Relaxed structures: TaS2

In TaS2, every S atom was replaced by Se or Te. Each began in the structure of TaS2, and the atoms and the lattice relaxed within its symmetry.

TaS2 (R-3m), relaxed in vdW-DF2 (SIESTA):
{"group": "R-3m", "cell": {"a": 3.488, "c": 18.616}, "sites": [["S", "6c", 0, 0, 0.2514], ["Ta", "3a", 0, 0, 0]]}

TaSe2 (R-3m), relaxed in vdW-DF2 (SIESTA):
{"group": "R-3m", "cell": {"a": 3.64, "c": 19.929}, "sites": [["Se", "6c", 0, 0, 0.2504], ["Ta", "3a", 0, 0, 0]]}

TaTe2 (R-3m), relaxed in LDA (GPAW):
{"group": "R-3m", "cell": {"a": 3.576, "c": 20.494}, "sites": [["Ta", "3a", 0, 0, 0], ["Te", "6c", 0, 0, 0.2443]]}

TaTe2 (R-3m), relaxed in r2SCAN+rVV10 (VASP):
{"group": "R-3m", "cell": {"a": 3.694, "c": 21.181}, "sites": [["Ta", "3a", 0, 0, 0], ["Te", "6c", 0, 0, 0.2481]]}

TaTe2 (R-3m), relaxed in vdW-DF2 (SIESTA):
{"group": "R-3m", "cell": {"a": 3.875, "c": 21.884}, "sites": [["Ta", "3a", 0, 0, 0], ["Te", "6c", 0, 0, 0.2501]]}

TaSe2 (R-3m), held on the lattice of TaS2, relaxed in LDA (GPAW):
{"group": "R-3m", "cell": {"a": 3.29, "c": 17.736}, "sites": [["Se", "6c", 0, 0, 0.2388], ["Ta", "3a", 0, 0, 0]]}

TaSe2 (R-3m), held on the lattice of TaS2, relaxed in vdW-DF2 (SIESTA):
{"group": "R-3m", "cell": {"a": 3.488, "c": 18.615}, "sites": [["Se", "6c", 0, 0, 0.2427], ["Ta", "3a", 0, 0, 0]]}
